Crystal record: Ga9NAs8 (P31m)

The starting structure is a calculated one from the Open Quantum Materials Database.

Method
Our DFT code relaxed the cell in r2SCAN, with our DFT code's soft PAW datasets, plane waves to 500 eV, Gaussian smearing of 0.02 eV. That geometry also served for the hybrid HSE06 (VASP). A copy was also relaxed with PBEsol (our DFT code).

Computing times, on virtual CPUs of a shared AMD EPYC server
Method | k-points | One run
r2SCAN (our DFT code) | 4×4×3 | 76 s on 1 CPU
PBEsol (our DFT code) | 4×4×3 | 61 s on 1 CPU
r2SCAN+rVV10 (our DFT code) | 4×4×3 | 39 s on 1 CPU
HSE06 (VASP) | 2×2×2 | not given
HSE03 (VASP) | 2×2×2 | not given
One run is the wall time to compute the 18-atom cell from scratch, at fixed geometry with those k-points, plus any analysis of its bands, orbitals and charges, which differs between methods.

Properties
Band gap (eV): r2SCAN gives 0.00, HSE06 gives 0.40, PBEsol gives 0.00
Formation energy (eV/atom): r2SCAN gives −0.393, PBEsol gives −0.269
Volume per atom (Å³): r2SCAN gives 21.21, PBEsol gives 21.12
Bulk modulus (GPa): PBEsol gives 75

It has no band gap in r2SCAN. Local-orbital optB88-vdW in the program CP2K has no result, as it failed a test of convergence. TM in the program VASP has no result, as its relaxation didn't settle in 14 steps.

Stability
At 0 K, r2SCAN finds no imaginary vibration at the zone centre.

Structure
The crystal is trigonal (P31m). Its primitive cell in extended XYZ format, in Å:
18
Lattice="3.39 0 5.8717 -6.7801 0 0 0 -9.5895 0" pbc="T T T"
N 0 -7.537 0
Ga 0 -9.589 0
Ga -3.39 -0.334 1.957
Ga 0 -0.334 3.914
Ga 0.97 -6.86 1.68
Ga -1.94 -6.86 0
Ga -2.42 -6.86 4.192
Ga 2.274 -3.535 3.939
Ga -4.548 -3.535 0
Ga -1.116 -3.535 1.933
As -3.39 -7.523 1.957
As 0 -7.523 3.914
As 1.121 -4.405 1.942
As -2.243 -4.405 0
As -2.269 -4.405 3.929
As 2.283 -1.086 3.955
As -4.567 -1.086 0
As -1.107 -1.086 1.917